Crystal record: MnFeP2S6 (C2)

The starting structure is that of MnPS3 (C2/m), with 1/2 of the Mn replaced by Fe in one ordered arrangement.

We optimised the atoms and lattice with plane-wave rev-vdW-DF2 in VASP, keeping the symmetry.

Computing times, on virtual CPUs of a shared server
Method | k-points | One run
rev-vdW-DF2 (VASP) | 7×7×5 | 2.8 min on 16 CPUs
One run is the wall time to compute the 10-atom cell from scratch, at fixed geometry with those k-points, plus any analysis of its bands, orbitals and charges, which differs between methods.

The density of states is a broadened average over interpolated bands, and can be 20% or more from the value at the Fermi level itself. The formation energy's elemental references include antiferromagnetic fcc Mn, orthorhombic P and the S8 molecule. Bulk MnFeP2S6 was computed with parallel spins. At its relaxed geometry under rev-vdW-DF2, one antiparallel start ends within 15 meV per magnetic atom, so the true order is left open. The k-mesh alone can make changes of about 3% in the density of states, so its trend here is hardly resolved.

Method | Formation energy (eV/atom) | Spin moment per atom (μB) | Volume per atom (Å³) | Density of states at E_F (states/eV per atom)
rev-vdW-DF2 | −0.390 | 0.78 | 18.98 | 0.72

It has no band gap in rev-vdW-DF2, and the states at the Fermi level are mainly Fe d, Mn d and S p. Local-orbital LDA in the program CP2K has no result, as it didn't converge within the allowed steps.

A sample of this composition has been made, with a cell that fits C2/m (Graham et al., 2020).

The crystal is monoclinic (C2). Its primitive cell in fractional coordinates:
a, b, c = 5.9, 5.9, 6.6 Å; α, β, γ = 98.67°, 98.67°, 119.95°
P 0.0587 0.0589 0.175
P 0.9411 0.9413 0.825
S 0.4232 0.0858 0.2493
S 0.9142 0.5768 0.7507
S 0.2577 0.2548 0.7527
S 0.7452 0.7423 0.2473
S 0.5798 0.9201 0.7504
S 0.0799 0.4202 0.2496
Mn 0.3323 0.6677 0
Fe 0.6678 0.3322 0